Computed properties of LiLu2NbO6 (P21/c)

This crystal was built from LiLa2NbO6 (P21/c) by replacing La by Lu.

We optimised the atoms and lattice with plane-wave HSE06, keeping the symmetry. For comparison we relaxed it with r2SCAN, the machine-learned potential SevenNet-0 and r2SCAN+D3(BJ).

Computing times, on virtual CPUs of a shared AMD EPYC server
Method | k-points | One run
HSE06 | 5×4×3 | 71 s on 4 CPUs
r2SCAN | 5×4×3 | 88 s on 1 CPU
r2SCAN+D3(BJ) | 5×4×3 | 93 s on 2 CPUs
DSH | 3×2×2 | 1.7 min on 1 CPU
SevenNet-0 | n/a | under 1 s on 1 CPU
One run is the wall time to compute the 20-atom cell from scratch, at fixed geometry with those k-points, plus any analysis of its bands, orbitals and charges, which differs between methods. One run of DSH leaves out the run for its permittivity.

data_LiLu2NbO6
_symmetry_space_group_name_H-M 'P21/c'
_symmetry_Int_Tables_number 14
_cell_length_a 5.256
_cell_length_b 5.504
_cell_length_c 9.433
_cell_angle_alpha 90
_cell_angle_beta 121.01
_cell_angle_gamma 90
loop_
_atom_site_label
_atom_site_fract_x
_atom_site_fract_y
_atom_site_fract_z
Li1 0 0 0
O1 0.8533 0.3036 0.0588
O2 0.2244 0.2842 0.409
O3 0.5722 0.4242 0.2218
Nb1 0.5 0 0.5
Lu1 0.2027 0.5651 0.2389

Li has 6 O at 2.03 to 2.46 Å; Lu has 6 O at 2.17 to 2.46 Å; Nb has 6 O at 1.97 to 2.00 Å.

Property | HSE06 | r2SCAN | SevenNet-0 | r2SCAN+D3(BJ)
Band gap (eV) | 5.25 | 4.01 | n/a | 4.03
Formation energy (eV/atom) | −3.155 | −3.313 | −3.092 | −3.356
Volume per atom (Å³) | 11.70 | 11.56 | 12.01 | 11.35
Harmonic-mean electron mass (m_e) | 1.259 | 1.337 | n/a | 1.307
Highest TO phonon at Γ (cm⁻¹) | n/a | n/a | 693 | n/a

In HSE06 the gap is indirect.

At 0 K, PBEsol in a DFT program finds no imaginary vibration at the zone centre, though SevenNet-0 finds it unstable, with imaginary vibration at the zone centre (down to 59i cm⁻¹).